Computed properties of Ba2Bi2O2Te2S (C2/m)

Ba2Bi2O2Te2S was modelled from Ba2Bi2O2Se3 (P21/c) by replacing Se by S, then replacing 66.7% of the S by Te in an ordered pattern.

The geometry is from HSE06 (our DFT code, 420 eV cutoff) under symmetry constraints. Values from r2SCAN (our DFT code) and the machine-learned potential SevenNet-0 follow a separate relaxation.

Computing times, on virtual CPUs of a shared AMD EPYC server
Method | k-points | One run
HSE06 (our DFT code) | 5×5×5 | 58 s on 4 CPUs
r2SCAN (our DFT code) | 7×7×7 | 3 min on 1 CPU
TPSS (VASP) | 7×7×7 | not given
MS0 (VASP) | 7×7×7 | not given
HSE12s (our DFT code) | 4×4×4 | 68 s on 2 CPUs
SevenNet-0 | n/a | under 1 s on 1 CPU
One run is the wall time to compute the 9-atom cell from scratch, at fixed geometry with those k-points, plus any analysis of its bands, orbitals and charges, which differs between methods. Semilocal runs correct the energies, forces and stresses of HSE06 (our DFT code) and HSE12s (our DFT code) for a coarse k-mesh, and a single run's time leaves them out.

Spin-orbit coupling is left out of the properties listed below, though the crystal holds Bi and Te. The formation energy's elemental references include the S8 molecule.

data_Ba2Bi2O2Te2S
_symmetry_space_group_name_H-M 'C2/m'
_symmetry_Int_Tables_number 12
_cell_length_a 14.7
_cell_length_b 4.304
_cell_length_c 10.005
_cell_angle_alpha 90
_cell_angle_beta 125.95
_cell_angle_gamma 90
loop_
_atom_site_label
_atom_site_fract_x
_atom_site_fract_y
_atom_site_fract_z
O1 0.3185 0 0.6573
S1 0 0 0
Te1 0.3535 0 0.2626
Ba1 0.1057 0 0.3915
Bi1 0.6699 0 0.1245

At 0 K, HSE06 finds no imaginary vibration at the zone centre, though SevenNet-0 finds a vibration that is very soft or unstable. Its HSE06 energy of mixing from Ba2Bi2O2S3 and Ba2Bi2O2Te3 in the C2/m structure is −13 meV/atom.

Property | Method and value
Band gap (eV) | HSE06 gives 1.78, r2SCAN gives 1.53
Formation energy (eV/atom) | HSE06 gives −1.517, r2SCAN gives −1.628, SevenNet-0 gives −1.448
Volume per atom (Å³) | HSE06 gives 28.47, r2SCAN gives 28.63, SevenNet-0 gives 29.15
Bulk modulus (GPa) | SevenNet-0 gives 33

In HSE06 the gap is nearly direct.